Relaxed structures from a DFT study of H on O's site in GeO2 (P3121)

They can include metastable forms and reference structures, such as a clean host or a free molecule. Learned potentials proposed many of the starting structures, and made any amorphous part.

A periodic cell (Ge24HO47, net moment 1 μB), relaxed in HSE06:
72
Lattice="-4.9875 -8.6387 0 -9.9751 0 0 0 0 -11.3487" pbc="T T T"
Ge -8.578 -6.284 -11.329
O -4.16 -4.648 -10.911
O -6.765 -0.343 -10.855
O -9.203 -4.742 -10.835
O -1.77 -0.434 -10.838
O -13.742 -7.255 -9.973
O -11.234 -3.025 -9.988
O -6.234 -2.929 -9.997
O -8.624 -7.27 -9.891
Ge -5.239 -4.302 -9.555
Ge -12.734 -8.585 -9.466
Ge -10.204 -4.32 -9.47
Ge -2.729 -0.048 -9.436
O -8.765 -1.258 -8.955
O -3.804 -1.317 -8.954
O -11.211 -5.628 -8.941
H -6.071 -5.624 -8.862
O -11.732 -8.206 -8.094
O -9.189 -3.887 -8.123
O -4.258 -3.921 -8.137
O -6.717 -8.368 -8.042
Ge -11.107 -6.678 -7.554
Ge -3.653 -2.397 -7.587
Ge -8.622 -2.334 -7.588
Ge -6.132 -6.787 -7.526
O -6.985 -2.576 -7.066
O -2.007 -2.613 -7.059
O -4.488 -7.053 -6.969
O -9.477 -6.932 -7.018
O -11.98 -6.018 -6.201
O -9.487 -1.73 -6.206
O -4.486 -1.744 -6.201
O -6.968 -6.124 -6.124
Ge -3.636 -6.291 -5.662
Ge -1.155 -1.954 -5.691
Ge -6.13 -1.948 -5.686
Ge -8.623 -6.292 -5.64
O -4.279 -4.751 -5.176
O -9.232 -4.738 -5.162
O -6.738 -0.407 -5.164
O -1.748 -0.414 -5.149
O -8.769 -7.345 -4.26
O -11.25 -3.021 -4.313
O -6.277 -3.018 -4.318
O -13.692 -7.297 -4.242
Ge -12.689 -8.63 -3.772
Ge -7.714 -8.635 -3.77
Ge -10.217 -4.311 -3.791
Ge -5.248 -4.316 -3.797
O -11.201 -5.638 -3.257
O -8.744 -1.286 -3.27
O -3.743 -1.31 -3.278
O -6.271 -5.606 -3.238
O -11.673 -8.243 -2.409
O -6.717 -8.218 -2.401
O -9.226 -3.894 -2.419
O -4.252 -3.897 -2.431
Ge -11.057 -6.705 -1.891
Ge -6.09 -6.683 -1.883
Ge -8.613 -2.355 -1.904
Ge -3.635 -2.365 -1.899
O -4.445 -6.907 -1.377
O -6.971 -2.564 -1.387
O -1.997 -2.617 -1.379
O -9.425 -6.961 -1.338
O -4.486 -1.66 -0.552
O -6.924 -6.055 -0.478
O -11.906 -6.046 -0.521
O -9.474 -1.719 -0.529
Ge -13.558 -6.221 -0.025
Ge -1.137 -1.963 -0.015
Ge -6.128 -1.875 -0.026

A periodic cell (Ge24HO47, charge -1), relaxed in HSE06:
72
Lattice="-4.9875 -8.6387 0 -9.9751 0 0 0 0 -11.3487" pbc="T T T"
Ge -8.549 -6.328 -11.294
O -4.183 -4.487 -10.978
O -6.806 -0.187 -10.946
O -9.182 -4.772 -10.844
O -1.736 -0.43 -10.81
O -13.739 -7.132 -9.971
O -11.207 -3.029 -10.007
O -6.201 -2.666 -9.966
O -8.582 -7.307 -9.852
Ge -5.544 -4.348 -9.662
Ge -12.744 -8.487 -9.519
Ge -10.171 -4.314 -9.488
Ge -2.696 -0.099 -9.384
O -3.783 -1.374 -8.987
O -8.781 -1.158 -8.984
O -11.167 -5.612 -8.929
H -6.224 -5.94 -8.614
O -4.42 -3.98 -8.192
O -9.152 -3.836 -8.17
O -11.721 -8.176 -8.134
O -6.714 -8.514 -7.955
Ge -3.733 -2.516 -7.655
Ge -11.091 -6.67 -7.552
Ge -8.632 -2.263 -7.642
Ge -6.116 -6.922 -7.447
O -2.085 -2.74 -7.069
O -7.025 -2.52 -7.063
O -9.471 -6.942 -6.993
O -4.469 -7.19 -6.874
O -4.499 -1.752 -6.258
O -9.554 -1.738 -6.268
O -11.975 -6.012 -6.205
O -6.935 -6.287 -6.007
Ge -1.216 -2.016 -5.755
Ge -13.599 -6.307 -5.651
Ge -6.125 -1.93 -5.706
Ge -8.606 -6.346 -5.601
O -4.286 -4.764 -5.193
O -1.777 -0.477 -5.174
O -9.179 -4.77 -5.146
O -6.715 -0.388 -5.149
O -11.234 -3.062 -4.351
O -6.278 -3.017 -4.345
O -8.801 -7.401 -4.226
O -13.638 -7.251 -4.186
Ge -12.658 -8.611 -3.752
Ge -10.183 -4.321 -3.796
Ge -5.253 -4.317 -3.816
Ge -2.72 -0.041 -3.784
O -3.725 -1.362 -3.305
O -8.733 -1.261 -3.279
O -11.146 -5.651 -3.243
O -6.27 -5.605 -3.248
O -6.667 -8.244 -2.45
O -4.255 -3.9 -2.451
O -11.649 -8.233 -2.389
O -9.191 -3.871 -2.436
Ge -6.067 -6.701 -1.907
Ge -3.653 -2.373 -1.889
Ge -8.59 -2.33 -1.911
Ge -11.061 -6.69 -1.844
O -4.433 -6.875 -1.361
O -2.007 -2.607 -1.379
O -6.949 -2.491 -1.394
O -9.447 -6.998 -1.275
O -9.479 -1.709 -0.551
O -4.49 -1.531 -0.625
O -6.938 -6.092 -0.529
O -11.928 -5.954 -0.537
Ge -3.621 -6.06 -0.021
Ge -1.137 -1.957 -0.023
Ge -6.118 -1.737 -0.038

A periodic cell (Ge24HO47, charge +1), relaxed in DD-RSH-CAM:
72
Lattice="-4.9875 -8.6387 0 -9.9751 0 0 0 0 -11.3487" pbc="T T T"
Ge -8.57 -6.284 -11.325
O -9.164 -4.775 -10.772
O -4.212 -4.741 -10.835
O -1.762 -0.476 -10.801
O -6.692 -0.417 -10.838
O -13.698 -7.338 -10.059
O -6.155 -2.984 -10.055
O -11.191 -3.049 -10.036
O -8.602 -7.308 -9.936
Ge -12.713 -8.636 -9.534
Ge -5.269 -4.363 -9.519
Ge -10.202 -4.329 -9.477
Ge -2.734 -0.055 -9.458
H -6.169 -5.481 -9.084
O -11.208 -5.615 -8.961
O -8.716 -1.297 -9.007
O -3.79 -1.29 -8.937
O -6.696 -8.38 -8.093
O -11.815 -8.18 -8.137
O -4.311 -3.9 -8.148
O -9.278 -3.844 -8.104
Ge -11.226 -6.667 -7.609
Ge -3.747 -2.388 -7.612
Ge -8.646 -2.321 -7.638
O -9.658 -6.907 -6.957
O -7.08 -2.554 -7.001
O -2.137 -2.587 -7.021
O -4.662 -7.178 -6.697
Ge -6.292 -7.612 -6.649
O -9.596 -1.636 -6.354
O -12.144 -5.992 -6.321
O -4.58 -1.71 -6.27
O -7.173 -6.25 -6.144
Ge -1.175 -1.987 -5.768
Ge -6.182 -1.904 -5.69
Ge -3.679 -6.276 -5.589
Ge -8.821 -6.242 -5.632
O -1.733 -0.272 -5.338
O -4.326 -4.757 -5.153
O -9.316 -4.693 -5.127
O -6.771 -0.389 -5.144
O -8.835 -7.341 -4.296
O -6.243 -2.957 -4.332
O -11.197 -2.877 -4.318
O -13.625 -7.246 -4.176
Ge -7.726 -8.528 -3.799
Ge -5.246 -4.239 -3.793
Ge -12.64 -8.577 -3.735
Ge -10.231 -4.202 -3.744
O -3.562 -1.3 -3.361
O -11.183 -5.52 -3.217
O -6.237 -5.516 -3.219
O -8.675 -1.208 -3.215
O -6.634 -8.106 -2.571
O -4.213 -3.796 -2.497
O -11.601 -8.142 -2.445
O -9.224 -3.773 -2.438
Ge -11.058 -6.616 -1.884
Ge -6.07 -6.611 -1.905
Ge -8.585 -2.283 -1.878
Ge -3.573 -2.311 -1.945
O -4.465 -6.852 -1.382
O -6.976 -2.542 -1.363
O -1.975 -2.548 -1.38
O -9.453 -6.866 -1.328
O -4.482 -1.641 -0.654
O -11.953 -6.017 -0.552
O -6.957 -6.094 -0.528
O -9.48 -1.687 -0.539
Ge -13.569 -6.241 -0.027
Ge -11.086 -1.963 -0.011
Ge -6.066 -1.917 -0.042

A periodic cell (Ge24HO47, net moment 1 μB), relaxed in DD-RSH-CAM:
72
Lattice="-4.9875 -8.6387 0 -9.9751 0 0 0 0 -11.3487" pbc="T T T"
Ge -8.587 -6.302 -11.329
O -4.158 -4.695 -10.885
O -9.203 -4.792 -10.803
O -1.768 -0.485 -10.803
O -6.761 -0.392 -10.826
O -13.699 -7.284 -10.006
O -11.193 -3.053 -10.021
O -6.187 -2.951 -10.035
O -8.594 -7.302 -9.928
Ge -5.208 -4.291 -9.557
Ge -12.712 -8.585 -9.468
Ge -10.183 -4.32 -9.47
Ge -2.707 -0.043 -9.432
O -11.17 -5.598 -8.906
H -6.065 -5.611 -8.857
O -3.762 -1.286 -8.921
O -8.722 -1.23 -8.922
O -4.251 -3.869 -8.166
O -9.188 -3.836 -8.157
O -6.713 -8.318 -8.065
O -11.729 -8.155 -8.127
Ge -11.118 -6.66 -7.554
Ge -3.661 -2.375 -7.587
Ge -8.632 -2.316 -7.59
Ge -6.138 -6.777 -7.511
O -9.524 -6.911 -6.983
O -7.03 -2.553 -7.033
O -2.051 -2.587 -7.025
O -4.528 -7.034 -6.931
O -12.025 -6.041 -6.234
O -9.53 -1.751 -6.242
O -4.532 -1.765 -6.235
O -7.013 -6.152 -6.148
Ge -3.644 -6.309 -5.656
Ge -6.141 -1.966 -5.686
Ge -1.163 -1.972 -5.69
Ge -8.636 -6.314 -5.637
O -9.228 -4.79 -5.125
O -4.276 -4.8 -5.14
O -6.734 -0.457 -5.129
O -1.745 -0.465 -5.118
O -6.235 -3.045 -4.351
O -8.731 -7.374 -4.289
O -13.647 -7.324 -4.27
O -11.206 -3.049 -4.347
Ge -12.665 -8.631 -3.77
Ge -7.693 -8.637 -3.772
Ge -10.195 -4.312 -3.79
Ge -5.227 -4.316 -3.795
O -11.157 -5.611 -3.221
O -6.229 -5.577 -3.209
O -8.702 -1.258 -3.235
O -3.702 -1.283 -3.245
O -9.222 -3.843 -2.452
O -4.248 -3.846 -2.463
O -11.667 -8.196 -2.439
O -6.714 -8.17 -2.438
Ge -11.066 -6.69 -1.889
Ge -6.103 -6.666 -1.887
Ge -8.625 -2.335 -1.903
Ge -3.642 -2.346 -1.901
O -7.016 -2.539 -1.355
O -9.469 -6.94 -1.305
O -4.49 -6.882 -1.348
O -2.04 -2.595 -1.345
O -11.951 -6.07 -0.555
O -9.52 -1.74 -0.562
O -4.528 -1.68 -0.588
O -6.972 -6.074 -0.52
Ge -13.57 -6.24 -0.027
Ge -1.149 -1.981 -0.013
Ge -6.135 -1.89 -0.03

A periodic cell (Ge24HO47, charge -1), relaxed in DD-RSH-CAM:
72
Lattice="-4.9875 -8.6387 0 -9.9751 0 0 0 0 -11.3487" pbc="T T T"
Ge -8.554 -6.346 -11.292
O -4.18 -4.517 -10.965
O -6.808 -0.222 -10.934
O -9.182 -4.824 -10.812
O -1.733 -0.479 -10.773
O -13.701 -7.146 -10.005
O -11.167 -3.058 -10.045
O -6.12 -2.661 -9.993
O -8.542 -7.337 -9.884
Ge -5.521 -4.332 -9.672
Ge -12.725 -8.48 -9.534
Ge -10.148 -4.311 -9.49
Ge -2.678 -0.099 -9.382
O -3.746 -1.349 -8.957
O -8.73 -1.132 -8.97
O -11.123 -5.575 -8.888
H -6.222 -5.959 -8.528
O -11.724 -8.122 -8.175
O -4.417 -3.939 -8.227
O -9.148 -3.776 -8.21
O -6.716 -8.477 -7.97
Ge -3.744 -2.5 -7.665
Ge -8.642 -2.236 -7.651
Ge -11.104 -6.653 -7.557
Ge -6.124 -6.939 -7.398
O -9.518 -6.92 -6.96
O -2.133 -2.711 -7.047
O -7.074 -2.481 -7.028
O -4.512 -7.187 -6.814
O -4.543 -1.776 -6.296
O -9.607 -1.745 -6.322
O -12.02 -6.04 -6.239
O -6.985 -6.345 -6.006
Ge -1.228 -2.03 -5.764
Ge -6.132 -1.944 -5.707
Ge -8.634 -6.375 -5.589
Ge -13.601 -6.324 -5.635
O -4.283 -4.813 -5.159
O -1.782 -0.522 -5.159
O -9.178 -4.825 -5.106
O -6.703 -0.436 -5.109
O -11.188 -3.089 -4.397
O -6.238 -3.045 -4.383
O -8.783 -7.44 -4.248
O -13.575 -7.268 -4.201
Ge -10.164 -4.319 -3.792
Ge -5.238 -4.318 -3.817
Ge -2.7 -0.043 -3.792
Ge -12.627 -8.613 -3.743
O -3.672 -1.348 -3.285
O -11.099 -5.625 -3.2
O -6.227 -5.588 -3.228
O -8.691 -1.23 -3.245
O -6.657 -8.199 -2.499
O -9.19 -3.812 -2.47
O -4.266 -3.85 -2.48
O -11.637 -8.195 -2.407
Ge -6.075 -6.689 -1.916
Ge -3.659 -2.358 -1.897
Ge -8.602 -2.306 -1.907
Ge -11.066 -6.68 -1.838
O -6.995 -2.461 -1.357
O -4.476 -6.845 -1.334
O -2.05 -2.586 -1.348
O -9.491 -6.981 -1.234
O -4.529 -1.535 -0.676
O -6.989 -6.121 -0.581
O -11.969 -5.985 -0.564
O -9.528 -1.726 -0.584
Ge -3.631 -6.068 -0.024
Ge -1.151 -1.975 -0.022
Ge -6.115 -1.738 -0.047
